Relaxed structures: TiO2

Biaxial strain was applied to TiO2 in the (010) plane. Positive strain is tensile. The atoms and the rest of the lattice relaxed, so that the only stress is the imposed one.

TiO2 (P21/c), -0.5% biaxial strain in the (010) plane, relaxed in PBEsol (GPAW):
{"group": "P2_1/c", "cell": {"a": 4.763, "b": 4.89, "c": 4.98, "beta": 100.02}, "sites": [["O", "4e", 0.0679, 0.1654, 0.8407], ["O", "4e", 0.4419, 0.7405, 0.9736], ["Ti", "4e", 0.2793, 0.0537, 0.2124]]}

TiO2 (P21/c), -1% biaxial strain in the (010) plane, relaxed in PBEsol (GPAW):
{"group": "P2_1/c", "cell": {"a": 4.739, "b": 4.907, "c": 4.955, "beta": 100.02}, "sites": [["O", "4e", 0.0694, 0.161, 0.8365], ["O", "4e", 0.441, 0.7398, 0.9757], ["Ti", "4e", 0.2796, 0.053, 0.212]]}

TiO2 (P21/c), -1.5% biaxial strain in the (010) plane, relaxed in PBEsol (GPAW):
{"group": "P2_1/c", "cell": {"a": 4.715, "b": 4.926, "c": 4.93, "beta": 100.02}, "sites": [["O", "4e", 0.0713, 0.1564, 0.8324], ["O", "4e", 0.4399, 0.739, 0.9774], ["Ti", "4e", 0.2798, 0.0527, 0.2116]]}

TiO2 (P21/c), -1.5% biaxial strain in the (010) plane, other dimensions held, relaxed in PBEsol (GPAW):
{"group": "P2_1/c", "cell": {"a": 4.715, "b": 4.872, "c": 4.93, "beta": 100.02}, "sites": [["O", "4e", 0.0712, 0.1577, 0.8332], ["O", "4e", 0.4386, 0.7398, 0.9782], ["Ti", "4e", 0.2803, 0.0523, 0.2112]]}
